Crystal record: MgZnAs2O7 (C2/m)

MgZnAs2O7 was modelled from MgZnAs2O7 (C2; itself made from Mg2As2O7 by substitution) by rearranging the Mg and Zn atoms into a pattern of space group C2.

PBEsol: plane-wave DFT (VASP), gave the structure
HSE06@PBE: hybrid DFT (GPAW), at the PBEsol geometry
SevenNet-0+D3(BJ): machine-learned potential, relaxed for itself
mBJ: DFT with a model potential (VASP), at the PBEsol geometry

Computing times, on virtual CPUs of a shared server
Method | k-points | One run
PBEsol (VASP) | 4×4×4 | not given
mBJ (VASP) | 4×4×4 | not given
HSE06@PBE (GPAW) | 2×2×2 | 5.5 min on 4 CPUs
SevenNet-0+D3(BJ) | n/a | under 1 s on 1 CPU
One run is the wall time to compute the 22-atom cell from scratch, at fixed geometry with those k-points, plus any analysis of its bands, orbitals and charges, which differs between methods.

data_MgZnAs2O7
_symmetry_space_group_name_H-M 'C2/m'
_symmetry_Int_Tables_number 12
_cell_length_a 10.325
_cell_length_b 8.588
_cell_length_c 6.44
_cell_angle_alpha 90
_cell_angle_beta 114.67
_cell_angle_gamma 90
loop_
_atom_site_label
_atom_site_fract_x
_atom_site_fract_y
_atom_site_fract_z
O1 0.3993 0.3289 0.1423
O2 0.1105 0.336 0.3866
O3 0.1979 0 0.2235
O4 0.1436 0 0.5732
O5 0.6304 0 0.0101
Mg1 0 0.1918 0.5
Zn1 0 0.3084 0
As1 0.8064 0 0.0568
As2 0.2933 0 0.5166

Mg has 6 O at 2.02 to 2.13 Å; Zn has 6 O at 2.03 to 2.28 Å.

Band gap (eV): PBEsol gives 2.35, HSE06@PBE gives 4.43, mBJ gives 4.34
Formation energy (eV/atom): PBEsol gives −1.649, SevenNet-0+D3(BJ) gives −1.645
Volume per atom (Å³): PBEsol gives 11.79, SevenNet-0+D3(BJ) gives 12.03
Harmonic-mean electron mass (m_e): PBEsol gives 0.340
Harmonic-mean hole mass (m_e): PBEsol gives 2.62

In PBEsol the gap is indirect; the valence edge is mainly O p and Zn d; the conduction edge is mainly O s, As s and O p.

At 0 K, SevenNet-0+D3(BJ) finds it unstable against strain.